Relaxed structures: CoCuAl

In CoCuAl at 2.5 GPa, every Cu atom was replaced by Ag or Au. Each began in the structure of CoCuAl, and the atoms and the lattice relaxed at 2.5 GPa within its symmetry.

CoAgAl (Pm), at 2.5 GPa, spin-polarized, relaxed in PBE (VASP):
{"group": "Pm", "cell": {"a": 4.94, "b": 5.286, "c": 6.609, "beta": 98.5}, "sites": [["Ag", "2c", 0.0675, 0.2501, 0.0648], ["Ag", "2c", 0.4419, 0.2505, 0.433], ["Al", "1a", 0.7313, 0, 0.7566], ["Al", "1a", 0.9337, 0, 0.3928], ["Al", "1b", 0.2566, 0.5, 0.7483], ["Al", "1b", 0.6005, 0.5, 0.1103], ["Co", "1a", 0.2201, 0, 0.7397], ["Co", "1a", 0.5534, 0, 0.0694], ["Co", "1b", 0.7517, 0.5, 0.754], ["Co", "1b", 0.9341, 0.5, 0.4334]]}

CoAuAl (Pm), at 2.5 GPa, spin-polarized, relaxed in PBE (VASP):
{"group": "Pm", "cell": {"a": 4.837, "b": 5.442, "c": 6.562, "beta": 96.75}, "sites": [["Al", "1a", 0.7405, 0, 0.761], ["Al", "1a", 0.9616, 0, 0.3966], ["Al", "1b", 0.2259, 0.5, 0.7363], ["Al", "1b", 0.5706, 0.5, 0.1058], ["Au", "2c", 0.0578, 0.2501, 0.0584], ["Au", "2c", 0.4649, 0.2508, 0.4425], ["Co", "1a", 0.2345, 0, 0.7436], ["Co", "1a", 0.5505, 0, 0.0864], ["Co", "1b", 0.7264, 0.5, 0.7627], ["Co", "1b", 0.9446, 0.5, 0.4058]]}
